Relaxed structures: TaNbO5

Shear strain was applied to TaNbO5 between [100] and [010]. The strain is the decrease of the right angle between them, in hundredths of a radian. Indices refer to the conventional cell of the ordered crystal (Cm). Only the atoms relaxed in the strained cells.

TaNbO5 (Cm), relaxed in r2SCAN (VASP):
{"group": "Cm", "cell": {"a": 12.967, "b": 3.835, "c": 3.923, "beta": 90.58}, "sites": [["Nb", "2a", 0.1449, 0, 0.0534], ["O", "2a", 0.0002, 0, 0.9985], ["O", "2a", 0.1495, 0, 0.5092], ["O", "2a", 0.1855, 0.5, 0.0011], ["O", "2a", 0.3155, 0, 0.9953], ["O", "2a", 0.3517, 0.5, 0.4862], ["Ta", "2a", 0.3526, 0.5, 0.9563]]}

TaNbO5 (Cm), +2.25% shear strain between [100] and [010], relaxed in r2SCAN (VASP):
7
Lattice="6.4619 -1.8446 -0.0037 6.505 1.9904 -0.0037 -0.0371 -0.0004 3.9227" pbc="T T T"
O 8.89 0.119 -0.001
Nb 1.876 0.043 0.208
O 11.026 0.083 1.901
O 1.919 0.067 1.996
Ta 11.021 0.101 3.745
O 4.054 0.028 3.902
O 6.471 1.987 3.913

TaNbO5 (Cm), +2.25% shear strain between [100] and [010], relaxed in PBE (VASP):
7
Lattice="6.5029 -1.856 -0.0011 6.5463 2.0027 -0.0011 -0.0357 -0.0004 3.9542" pbc="T T T"
O 8.945 0.119 0.003
Nb 1.885 0.042 0.213
O 11.111 0.084 1.926
O 1.918 0.067 2.006
Ta 11.092 0.102 3.778
O 4.083 0.028 3.935
O 6.516 1.999 3.948

TaNbO5 (Cm), +2.25% shear strain between [100] and [010], relaxed in PBEsol (SIESTA):
7
Lattice="6.4632 -1.8446 0.0012 6.5064 1.9904 0.0012 -0.0341 -0.0004 3.899" pbc="T T T"
Nb 1.881 0.042 0.174
O 11.026 0.081 1.901
O 1.925 0.072 1.989
Ta 11.022 0.101 3.76
O 4.057 0.027 3.885
O 8.864 0.119 3.9
O 6.47 1.984 3.894

TaNbO5 (Cm), +4.5% shear strain between [100] and [010], relaxed in r2SCAN (VASP):
7
Lattice="6.4403 -1.7716 -0.0037 6.5266 2.0633 -0.0038 -0.0371 -0.0008 3.9227" pbc="T T T"
O 8.893 0.237 0
Nb 1.876 0.087 0.207
O 11.03 0.165 1.902
O 1.914 0.133 1.995
Ta 11.021 0.202 3.746
O 4.051 0.055 3.901
O 6.493 2.056 3.913

TaNbO5 (Cm), +4.5% shear strain between [100] and [010], relaxed in PBE (VASP):
7
Lattice="6.4812 -1.7826 -0.0011 6.5681 2.0761 -0.0011 -0.0357 -0.0008 3.9542" pbc="T T T"
O 8.948 0.238 0.004
Nb 1.884 0.085 0.211
O 11.115 0.167 1.927
O 1.914 0.132 2.005
Ta 11.093 0.204 3.78
O 4.081 0.056 3.934
O 6.538 2.07 3.948

TaNbO5 (Cm), +4.5% shear strain between [100] and [010], relaxed in PBEsol (SIESTA):
7
Lattice="6.4416 -1.7717 0.0012 6.5279 2.0633 0.0013 -0.0341 -0.0008 3.899" pbc="T T T"
O 8.902 0.238 0.002
Nb 1.88 0.084 0.173
O 11.03 0.161 1.902
O 1.919 0.145 1.988
Ta 11.023 0.202 3.762
O 4.054 0.054 3.884
O 6.492 2.051 3.894

TaNbO5 (Cm), +6.75% shear strain between [100] and [010], relaxed in r2SCAN (VASP):
7
Lattice="6.4187 -1.6987 -0.0037 6.5482 2.1362 -0.0038 -0.0371 -0.0012 3.9227" pbc="T T T"
O 8.899 0.356 0.001
Nb 1.874 0.129 0.205
O 11.037 0.247 1.903
O 1.907 0.201 1.994
Ta 11.023 0.303 3.748
O 4.047 0.083 3.9
O 6.515 2.125 3.913

TaNbO5 (Cm), +6.75% shear strain between [100] and [010], relaxed in PBE (VASP):
7
Lattice="6.4595 -1.7093 -0.0011 6.5898 2.1494 -0.0011 -0.0357 -0.0012 3.9542" pbc="T T T"
O 8.954 0.357 0.005
Nb 1.883 0.127 0.21
O 11.121 0.25 1.928
O 1.908 0.198 2.003
Ta 11.094 0.307 3.781
O 4.076 0.084 3.933
O 6.56 2.141 3.948

TaNbO5 (Cm), +6.75% shear strain between [100] and [010], relaxed in PBEsol (SIESTA):
7
Lattice="6.42 -1.6987 0.0012 6.5495 2.1362 0.0013 -0.0341 -0.0012 3.899" pbc="T T T"
O 8.908 0.357 0.004
Nb 1.878 0.127 0.17
O 11.038 0.24 1.903
O 1.909 0.215 1.987
Ta 11.025 0.303 3.764
O 4.049 0.082 3.883
O 6.514 2.119 3.894
